Sc5RhIn4 (P4/mmm)

The starting structure is a calculated one from the Alexandria database (agm006120204). Under r2SCAN, the cell relaxed in another spin state than its last run found. The relaxed state has a net moment of 0.5 μB per cell, against 1.4, and lies 0.015 eV per cell lower.

The geometry is from r2SCAN (our DFT code, 500 eV cutoff) under symmetry constraints. Single-point runs followed with the hybrid HSE06 (our DFT code). Values from PBEsol (our DFT code) follow a separate relaxation.

Computing times, on virtual CPUs of a shared AMD EPYC server
Method | k-points | One run
r2SCAN (our DFT code) | 10×10×2 | 84 s on 2 CPUs
r2SCAN (VASP) | 10×10×2 | not given
PBEsol (our DFT code) | 10×10×2 | 54 s on 2 CPUs
MGGAC (VASP) | 10×10×2 | not given
r2SCAN (our DFT code, second run) | 10×10×2 | 1.7 min on 1 CPU
HSE06 (our DFT code) | 10×10×2 | 2.3 min on 12 CPUs
One run is the wall time to compute the 10-atom cell from scratch, at fixed geometry with those k-points, plus any analysis of its bands, orbitals and charges, which differs between methods.

r2SCAN tends to overstate a metal's moments. HSE06 tends to make a metal's bands too wide and its moments too large, so a GGA is often nearer to measurement. The spins were started parallel, and another order may lie lower.

data_Sc5RhIn4
_symmetry_space_group_name_H-M 'P4/mmm'
_symmetry_Int_Tables_number 123
_cell_length_a 3.202
_cell_length_b 3.202
_cell_length_c 20.703
_cell_angle_alpha 90
_cell_angle_beta 90
_cell_angle_gamma 90
loop_
_atom_site_label
_atom_site_fract_x
_atom_site_fract_y
_atom_site_fract_z
Sc1 0 0 0
Sc2 0 0 0.2101
Sc3 0 0 0.4223
Rh1 0.5 0.5 0.5
In1 0.5 0.5 0.1049
In2 0.5 0.5 0.3143

Property | r2SCAN | HSE06 | PBEsol
Formation energy (eV/atom) | −0.670 | n/a | −0.601
Spin moment per atom (μB) | 0.14 | 0.05 | 0.04
Volume per atom (Å³) | 21.22 | n/a | 20.58
Bulk modulus (GPa) | n/a | n/a | 82

It has no band gap in r2SCAN, and the states at the Fermi level are mainly Sc d. It has none in HSE06 either. In VASP, r2SCAN gives a spin moment per atom of 0.00 μB. With 13×13×3 k-points in place of 10×10×2, r2SCAN gives a spin moment per atom of 0.05 μB.

At 0 K, PBEsol finds no imaginary vibration at the zone centre.